Relaxed structures: GeSi5C5Sn

One point defect at a time was put into GeSi5C5Sn: C vacancy (site 2 of 3); Si vacancy (site 2 of 3). The perfect cell has 24 atoms. Its lattice was held, and the atoms relaxed.

GeSi5C5Sn (P2), relaxed in r2SCAN (VASP):
{"group": "P2", "cell": {"a": 4.681, "b": 4.675, "c": 7.332, "beta": 108.27}, "sites": [["C", "1d", 0.5, 0.4923, 0.5], ["C", "2e", 0.1865, 0.5233, 0.8338], ["C", "2e", 0.3609, 0.9777, 0.174], ["Ge", "1b", 0, 0.0075, 0.5], ["Si", "1c", 0.5, 0.7596, 0], ["Si", "2e", 0.1886, 0.724, 0.3219], ["Si", "2e", 0.365, 0.2777, 0.6828], ["Sn", "1a", 0, 0.2353, 0]]}

GeSi5C5Sn (P2), relaxed in PBEsol (GPAW):
{"group": "P2", "cell": {"a": 4.682, "b": 4.678, "c": 7.336, "beta": 108.3}, "sites": [["C", "1d", 0.5, 0.4923, 0.5], ["C", "2e", 0.1857, 0.5232, 0.8347], ["C", "2e", 0.3608, 0.9783, 0.174], ["Ge", "1b", 0, 0.0075, 0.5], ["Si", "1c", 0.5, 0.76, 0], ["Si", "2e", 0.1894, 0.7222, 0.3209], ["Si", "2e", 0.367, 0.2793, 0.6842], ["Sn", "1a", 0, 0.2343, 0]]}

A neutral C vacancy (site 2 of 3) in GeSi5C5Sn (P2), 24-atom cell, relaxed in r2SCAN (VASP):
23
Lattice="-4.6812 4.6751 -0.0142 -4.6812 -4.6751 -0.0142 2.3619 0 6.9695" pbc="T T T"
Sn -4.648 -3.621 -0.008
Si -6.82 -1.15 0.041
Si -2.393 -1.108 0.01
C -3.435 -0.011 1.14
C -5.85 -2.263 1.2
C -8.048 -0.188 1.165
C -5.976 2.461 1.152
Si -4.498 -1.276 2.231
Si -7.061 1.235 2.2
Si -2.491 1.318 2.189
Si -4.622 3.399 2.202
C -3.394 -2.361 3.442
C -3.673 2.261 3.385
Ge -1.143 0.166 3.54
Ge -5.894 -0.153 3.586
Si -2.407 -1.275 4.725
Si -4.611 1.245 4.749
Si -2.751 3.272 4.712
Si -4.4 -3.308 4.806
C -3.579 -0.108 5.734
C -1.069 -2.243 5.806
C 1.039 -0.109 5.773
Sn -2.262 1.37 6.725

A neutral C vacancy (site 2 of 3) in GeSi5C5Sn (P2), 24-atom cell, relaxed in PBEsol (GPAW):
23
Lattice="-4.6819 4.6783 -0.0125 -4.6819 -4.6783 -0.0125 2.3598 0 6.971" pbc="T T T"
Sn -4.645 -3.633 -0.005
Si -6.826 -1.17 0.019
Si -2.395 -1.107 0.009
C -3.44 -0.006 1.141
C -5.845 -2.272 1.195
C -8.044 -0.199 1.16
C -5.979 2.46 1.154
Si -4.489 -1.284 2.224
Si -7.068 1.229 2.195
Si -2.496 1.326 2.184
Si -4.621 3.402 2.2
C -3.389 -2.361 3.438
C -3.679 2.26 3.39
Ge -5.897 -0.167 3.594
Ge -1.13 0.187 3.553
Si -2.405 -1.277 4.726
Si -2.759 3.266 4.728
Si -4.406 -3.26 4.841
Si -4.612 1.249 4.757
C -3.579 -0.102 5.73
C -1.076 -2.247 5.812
C 1.031 -0.098 5.773
Sn -2.274 1.357 6.742

A neutral Si vacancy (site 2 of 3) in GeSi5C5Sn (P2), 24-atom cell, relaxed in r2SCAN (VASP):
23
Lattice="-4.6812 4.6751 -0.0142 -4.6812 -4.6751 -0.0142 2.3619 0 6.9695" pbc="T T T"
Si -7.095 -1.06 0.009
Sn -4.677 -3.492 0.109
Si -2.387 -1.104 0.062
C -6.069 -2.197 1.142
C -3.493 -0.013 1.211
C -5.957 2.486 1.247
C -8.017 -0.022 1.334
Si -2.533 1.34 2.192
Si -4.569 3.47 2.282
Si -7.013 1.34 2.431
Ge -4.817 -1.135 2.491
Ge -1.222 0.114 3.52
C -3.569 2.353 3.468
C -3.462 -2.392 3.628
Si -4.771 1.355 4.616
Si -2.447 3.419 4.683
Si -2.514 -1.22 4.777
Si 0.115 1.313 4.839
C -3.772 -0.029 5.686
C -1.122 -2.172 5.833
C 1.116 -0.08 5.809
C -1.116 2.523 5.804
Sn -2.436 1.174 6.928

A neutral Si vacancy (site 2 of 3) in GeSi5C5Sn (P2), 24-atom cell, relaxed in PBEsol (GPAW):
23
Lattice="-4.6819 4.6783 -0.0125 -4.6819 -4.6783 -0.0125 2.3598 0 6.971" pbc="T T T"
Si -7.095 -1.056 0.011
Sn -4.676 -3.496 0.119
Si -2.387 -1.109 0.064
C -6.059 -2.19 1.147
C -3.5 -0.015 1.207
C -5.957 2.479 1.248
C -8.015 -0.021 1.342
Si -2.54 1.35 2.182
Si -4.568 3.463 2.276
Si -7.013 1.328 2.438
Ge -4.813 -1.126 2.498
Ge -1.224 0.116 3.52
C -3.571 2.353 3.473
C -3.47 -2.391 3.625
Si -4.772 1.347 4.615
Si -2.448 3.437 4.679
Si -2.519 -1.229 4.786
Si 0.116 1.321 4.855
C -3.779 -0.026 5.683
C -1.126 -2.184 5.835
C 1.116 -0.079 5.818
C -1.124 2.529 5.809
Sn -2.442 1.175 6.922
